Relaxed structures: In3Ga2AlSb6

Biaxial strain was applied to In3Ga2AlSb6 in the (001) plane. Positive strain is tensile. Indices refer to the conventional cell of the ordered crystal (Cm). The atoms and the rest of the lattice relaxed, so that the only stress is the imposed one.

In3Ga2AlSb6 (Cm), relaxed in PBEsol (VASP):
{"group": "Cm", "cell": {"a": 23.243, "b": 4.478, "c": 7.747, "beta": 109.4}, "sites": [["Al", "2a", 0.1676, 0, 0.5031], ["Ga", "2a", 0.1681, 0.5, 0.9987], ["Ga", "2a", 0.3304, 0, 0.9978], ["In", "2a", 0.0014, 0.5, 0.4979], ["In", "2a", 0.002, 0, 0.0056], ["In", "2a", 0.3309, 0.5, 0.4971], ["Sb", "2a", 0.1295, 0.5, 0.629], ["Sb", "2a", 0.1314, 0, 0.1309], ["Sb", "2a", 0.2887, 0, 0.6348], ["Sb", "2a", 0.2898, 0.5, 0.1115], ["Sb", "2a", 0.452, 0, 0.1178], ["Sb", "2a", 0.4582, 0.5, 0.6258]]}

In3Ga2AlSb6 (Cm), -1.5% biaxial strain in the (001) plane, relaxed in PBEsol (VASP):
{"group": "Cm", "cell": {"a": 22.894, "b": 4.41, "c": 7.796, "beta": 108.96}, "sites": [["Al", "2a", 0.1675, 0, 0.5029], ["Ga", "2a", 0.1676, 0.5, 0.9982], ["Ga", "2a", 0.3302, 0, 0.9956], ["In", "2a", 0.0013, 0.5, 0.4953], ["In", "2a", 0.002, 0, 0.0031], ["In", "2a", 0.3306, 0.5, 0.4934], ["Sb", "2a", 0.1298, 0.5, 0.6323], ["Sb", "2a", 0.1317, 0, 0.1338], ["Sb", "2a", 0.2891, 0, 0.6364], ["Sb", "2a", 0.2898, 0.5, 0.1119], ["Sb", "2a", 0.4521, 0, 0.1196], ["Sb", "2a", 0.4583, 0.5, 0.6276]]}

In3Ga2AlSb6 (Cm), -0.75% biaxial strain in the (001) plane, relaxed in PBEsol (VASP):
{"group": "Cm", "cell": {"a": 23.069, "b": 4.444, "c": 7.772, "beta": 109.19}, "sites": [["Al", "2a", 0.3324, 0.5, 0.4972], ["Ga", "2a", 0.1697, 0.5, 0.0031], ["Ga", "2a", 0.3321, 0, 0.0018], ["In", "2a", 0.1693, 0, 0.5046], ["In", "2a", 0.498, 0.5, 0.9956], ["In", "2a", 0.4986, 0, 0.5034], ["Sb", "2a", 0.0417, 0, 0.3732], ["Sb", "2a", 0.048, 0.5, 0.8813], ["Sb", "2a", 0.2102, 0, 0.8881], ["Sb", "2a", 0.2111, 0.5, 0.3642], ["Sb", "2a", 0.3685, 0.5, 0.8678], ["Sb", "2a", 0.3703, 0, 0.3696]]}

In3Ga2AlSb6 (Cm), +0.75% biaxial strain in the (001) plane, relaxed in PBEsol (VASP):
{"group": "Cm", "cell": {"a": 23.327, "b": 4.511, "c": 7.721, "beta": 108.97}, "sites": [["Al", "2a", 0.3323, 0.5, 0.1681], ["Ga", "2a", 0.1696, 0.5, 0.3379], ["Ga", "2a", 0.3317, 0, 0.6627], ["In", "2a", 0.1688, 0, 0.8364], ["In", "2a", 0.498, 0.5, 0.0027], ["In", "2a", 0.4985, 0, 0.496], ["Sb", "2a", 0.0419, 0, 0.7085], ["Sb", "2a", 0.0481, 0.5, 0.213], ["Sb", "2a", 0.2103, 0, 0.5317], ["Sb", "2a", 0.2114, 0.5, 0.0566], ["Sb", "2a", 0.3688, 0.5, 0.8674], ["Sb", "2a", 0.3706, 0, 0.369]]}

In3Ga2AlSb6 (Cm), +1.5% biaxial strain in the (001) plane, relaxed in PBEsol (VASP):
{"group": "Cm", "cell": {"a": 23.393, "b": 4.545, "c": 7.699, "beta": 108.43}, "sites": [["Al", "2a", 0.3322, 0.5, 0.1683], ["Ga", "2a", 0.1695, 0.5, 0.3386], ["Ga", "2a", 0.3316, 0, 0.6629], ["In", "2a", 0.1686, 0, 0.8375], ["In", "2a", 0.498, 0.5, 0.0038], ["In", "2a", 0.4984, 0, 0.4969], ["Sb", "2a", 0.0419, 0, 0.7076], ["Sb", "2a", 0.0483, 0.5, 0.2122], ["Sb", "2a", 0.2103, 0, 0.5313], ["Sb", "2a", 0.2115, 0.5, 0.0559], ["Sb", "2a", 0.369, 0.5, 0.8667], ["Sb", "2a", 0.3707, 0, 0.3681]]}

In3Ga2AlSb6 (Cm), +1.5% biaxial strain in the (001) plane, other dimensions held, relaxed in PBEsol (VASP):
{"group": "Cm", "cell": {"a": 23.473, "b": 4.545, "c": 7.76, "beta": 108.84}, "sites": [["Al", "2a", 0.3322, 0.5, 0.1681], ["Ga", "2a", 0.1695, 0.5, 0.3378], ["Ga", "2a", 0.3316, 0, 0.6628], ["In", "2a", 0.1688, 0, 0.8367], ["In", "2a", 0.4982, 0.5, 0.0029], ["In", "2a", 0.4985, 0, 0.4964], ["Sb", "2a", 0.0419, 0, 0.7081], ["Sb", "2a", 0.0481, 0.5, 0.2128], ["Sb", "2a", 0.2102, 0, 0.5316], ["Sb", "2a", 0.2114, 0.5, 0.0563], ["Sb", "2a", 0.369, 0.5, 0.8676], ["Sb", "2a", 0.3706, 0, 0.3689]]}
